Relaxed structures: Ti2SiGe

In Ti2SiGe, every Ti atom was replaced by Mo, Ta or W. Each began in the structure of Ti2SiGe, and the atoms and the lattice relaxed within its symmetry.

Ti2SiGe (P2/m), relaxed in PBEsol (our DFT code):
{"group": "P2/m", "cell": {"a": 2.827, "b": 3.763, "c": 5.655, "beta": 99.65}, "sites": [["Ge", "1f", 0, 0.5, 0.5], ["Si", "1b", 0, 0.5, 0], ["Ti", "2m", 0.4818, 0, 0.2436]]}

Ti2SiGe (P2/m), relaxed in OFR2 (VASP):
{"group": "P2/m", "cell": {"a": 2.858, "b": 3.753, "c": 5.718, "beta": 100.76}, "sites": [["Ge", "1f", 0, 0.5, 0.5], ["Si", "1b", 0, 0.5, 0], ["Ti", "2m", 0.4871, 0, 0.244]]}

Mo2SiGe (P2/m), unstable to distortion according to a learned potential, relaxed in HSE06 (our DFT code):
{"group": "P2/m", "cell": {"a": 2.827, "b": 3.869, "c": 5.472, "beta": 101.09}, "sites": [["Ge", "1h", 0.5, 0.5, 0.5], ["Mo", "2m", 0.2464, 0, 0.7625], ["Si", "1b", 0, 0.5, 0]]}

Ta2SiGe (P2/m), unstable to distortion according to a learned potential, relaxed in PBEsol (our DFT code):
{"group": "P2/m", "cell": {"a": 2.949, "b": 3.799, "c": 5.837, "beta": 103.18}, "sites": [["Ge", "1h", 0.5, 0.5, 0.5], ["Si", "1b", 0, 0.5, 0], ["Ta", "2m", 0.2518, 0, 0.7579]]}

W2SiGe (P2/m), unstable to distortion according to a learned potential, relaxed in PBEsol (our DFT code):
{"group": "P2/m", "cell": {"a": 2.802, "b": 4.004, "c": 5.356, "beta": 99.05}, "sites": [["Ge", "1h", 0.5, 0.5, 0.5], ["Si", "1b", 0, 0.5, 0], ["W", "2m", 0.2552, 0, 0.7584]]}

W2SiGe (P2/m), unstable to distortion according to a learned potential, relaxed in OFR2 (VASP):
{"group": "P2/m", "cell": {"a": 2.802, "b": 3.976, "c": 5.415, "beta": 99.92}, "sites": [["Ge", "1h", 0.5, 0.5, 0.5], ["Si", "1b", 0, 0.5, 0], ["W", "2m", 0.2537, 0, 0.7601]]}

W2SiGe (P2/m), held on the lattice of Ti2SiGe, relaxed in PBEsol (our DFT code):
{"group": "P2/m", "cell": {"a": 2.827, "b": 3.763, "c": 5.655, "beta": 99.65}, "sites": [["Ge", "1f", 0, 0.5, 0.5], ["Si", "1b", 0, 0.5, 0], ["W", "2m", 0.3817, 0, 0.2372]]}
